Relaxed structures: WMoSe2Te2

A uniaxial stress strained WMoSe2Te2 along [1-100]. Positive strain is tensile. Indices refer to the conventional cell of the ordered crystal (P-6m2). The atoms and the rest of the lattice relaxed, so that the only stress is the imposed one.

WMoSe2Te2 (P-6m2), +0.75% uniaxial strain along [1-100], relaxed in rVV10:
{"group": "Amm2", "cell": {"a": 13.718, "b": 3.462, "c": 6.052}, "sites": [["Mo", "2a", 0, 0, 0.0006], ["Se", "4c", 0.3795, 0, 0.9987], ["Te", "4c", 0.1363, 0, 0.668], ["W", "2b", 0.5, 0, 0.6659]]}

WMoSe2Te2 (P-6m2), +1.5% uniaxial strain along [1-100], relaxed in rVV10:
{"group": "Amm2", "cell": {"a": 13.697, "b": 3.457, "c": 6.097}, "sites": [["Mo", "2a", 0, 0, 0.0006], ["Se", "4c", 0.3795, 0, 0.9981], ["Te", "4c", 0.1362, 0, 0.6686], ["W", "2b", 0.5, 0, 0.6658]]}

WMoSe2Te2 (P-6m2), +2.25% uniaxial strain along [1-100], relaxed in rVV10:
{"group": "Amm2", "cell": {"a": 13.675, "b": 3.452, "c": 6.142}, "sites": [["Mo", "2a", 0, 0, 0.0007], ["Se", "4c", 0.3796, 0, 0.9974], ["Te", "4c", 0.1361, 0, 0.6695], ["W", "2b", 0.5, 0, 0.6655]]}

WMoSe2Te2 (P-6m2), +2.25% uniaxial strain along [1-100], other dimensions held, relaxed in rVV10:
{"group": "Amm2", "cell": {"a": 13.74, "b": 3.468, "c": 6.142}, "sites": [["Mo", "2a", 0, 0, 0.0009], ["Se", "4c", 0.3803, 0, 0.9976], ["Te", "4c", 0.1354, 0, 0.6692], ["W", "2b", 0.5, 0, 0.6655]]}
